Monoclinic Ti2CrMnO8 from first principles

This crystal was built from V3MnO8 (Cm) by replacing V by Cr, then replacing 66.7% of the Cr by Ti in an ordered pattern.

Method
The geometry is from r2SCAN (500 eV cutoff) under symmetry constraints. Values from PBEsol follow a separate relaxation.

Computing times, on virtual CPUs of a shared AMD EPYC server
Method | k-points | One run
r2SCAN | 10×10×6 | 2.7 min on 4 CPUs
PBEsol | 10×10×6 | 2.9 min on 2 CPUs
HSE06 | 10×10×6 | 2.4 min on 16 CPUs
PBEsol+DMFT (w2dynamics) | 10×10×6 | not given
One run is the wall time to compute the 12-atom cell from scratch, at fixed geometry with those k-points, plus any analysis of its bands, orbitals and charges, which differs between methods. DMFT's k-points and times are for primitive cells, which can have fewer atoms, and one run covers its bands and all the iterations of its loop.

r2SCAN often misses the gap of magnetic compounds like this one. The formation energy's elemental references include antiferromagnetic fcc Mn. Bulk Ti2CrMnO8 was computed with parallel spins. At its relaxed geometry under PBEsol, the lower of two antiparallel starts ends within 15 meV per magnetic atom, so the true order is left open.

Structure
{"space_group": "Cm (No. 8)", "abc_angstrom": [11.953, 3.77, 6.336], "angles": [90, 107.48, 90], "sites": [["O", "2a", 0.0696, 0, 0.2893], ["O", "2a", 0.1505, 0, 0.9421], ["O", "2a", 0.2697, 0, 0.6773], ["O", "2a", 0.3458, 0, 0.3251], ["O", "2a", 0.4758, 0, 0.9531], ["O", "2a", 0.5676, 0, 0.6052], ["O", "2a", 0.8519, 0, 0.0128], ["O", "2a", 0.9452, 0, 0.6638], ["Ti", "2a", 0.1086, 0, 0.5829], ["Ti", "2a", 0.3098, 0, 0.0228], ["Cr", "2a", 0.4129, 0, 0.6071], ["Mn", "2a", 0.0058, 0, 0.9948]]}

Stability
At 0 K, PBEsol finds no imaginary vibration at the zone centre. Its r2SCAN energy of mixing from Cr3MnO8 and Ti3MnO8 in the Cm structure is +11 meV/atom.

Properties
Property | r2SCAN | PBEsol
Formation energy (eV/atom) | −2.639 | −2.427
Spin moment per atom (μB) | 0.42 | 0.42
Volume per atom (Å³) | 11.35 | 11.24
Bulk modulus (GPa) | 194 | 193

It has no band gap in r2SCAN. Dynamical mean-field theory (PBEsol+DMFT in w2dynamics; U = 5.7 eV and J = 0.7 eV on Cr d; U = 6.8 eV and J = 0.76 eV on Mn d; a static U of 8 eV on O p) describes the paramagnet at 600 K. Such results depend on U and J, and some true Mott insulators stay metals. The paramagnet is a bad metal, in which d electrons of Cr scatter too strongly to form quasiparticles, so it has no mass enhancement. It has unscreened d moments of up to 2.9 μB.